Crystal record: Nb2Ir3Ru3 (P-3m1)

Nb2Ir3Ru3 was derived from NbRu3 (P63/mmc) by making a 2 + 2 superlattice of Ru and Ir (0001) planes.

Method
Structure relaxed by r2SCAN in our DFT code. Also run on that structure: the hybrid HSE06 (our DFT code) and the hybrid HISS+SOC (our DFT code). Relaxed separately: PBEsol (our DFT code).

Computing times, on virtual CPUs of a shared AMD EPYC server
Method | k-points | One run
r2SCAN (our DFT code) | 6×6×4 | 93 s on 1 CPU
r2SCAN (VASP) | 6×6×4 | not given
PBEsol (our DFT code) | 6×6×4 | 40 s on 1 CPU
MVS (VASP) | 6×6×4 | not given
HISS+SOC (our DFT code) | 6×6×4 | 7.5 min on 16 CPUs
HSE06 (our DFT code) | 6×6×4 | 79 s on 8 CPUs
One run is the wall time to compute the 16-atom cell from scratch, at fixed geometry with those k-points, plus any analysis of its bands, orbitals and charges, which differs between methods.

HSE06 tends to make a metal's bands too wide and its moments too large, so a GGA is often nearer to measurement. HISS+SOC tends to make a metal's bands too wide and its moments too large, so a GGA is often nearer to measurement. HISS is a doubly range-separated hybrid on PBE, with exact exchange only at middle range. The density of states is a broadened average over interpolated bands, and can be 20% or more from the value at the Fermi level itself.

Structure
data_Nb2Ir3Ru3
_symmetry_space_group_name_H-M 'P-3m1'
_symmetry_Int_Tables_number 164
_cell_length_a 5.529
_cell_length_b 5.529
_cell_length_c 8.864
_cell_angle_alpha 90
_cell_angle_beta 90
_cell_angle_gamma 120
loop_
_atom_site_label
_atom_site_fract_x
_atom_site_fract_y
_atom_site_fract_z
Nb1 0.3333 0.6667 0.1267
Nb2 0.6667 0.3333 0.3769
Ir1 0.3285 0.1642 0.1268
Ru1 0.1651 0.3302 0.377

Properties
Property | Method and value
Formation energy (eV/atom) | r2SCAN gives −0.414, PBEsol gives −0.374
Volume per atom (Å³) | r2SCAN gives 14.67, PBEsol gives 14.45
Bulk modulus (GPa) | PBEsol gives 318
Density of states within 0.4 eV of E_F (states/eV per atom) | r2SCAN gives 0.93, HSE06 gives 0.68, PBEsol gives 0.96, HISS+SOC gives 0.59
Shear modulus (GPa) | PBEsol gives 162
Debye temperature from elasticity (K) | PBEsol gives 443

It has no band gap in r2SCAN, and the states at the Fermi level are mainly Ru d and Ir d. It has none in HISS+SOC or HSE06 either.

Stability
At 0 K, PBEsol finds no imaginary vibration at the zone centre.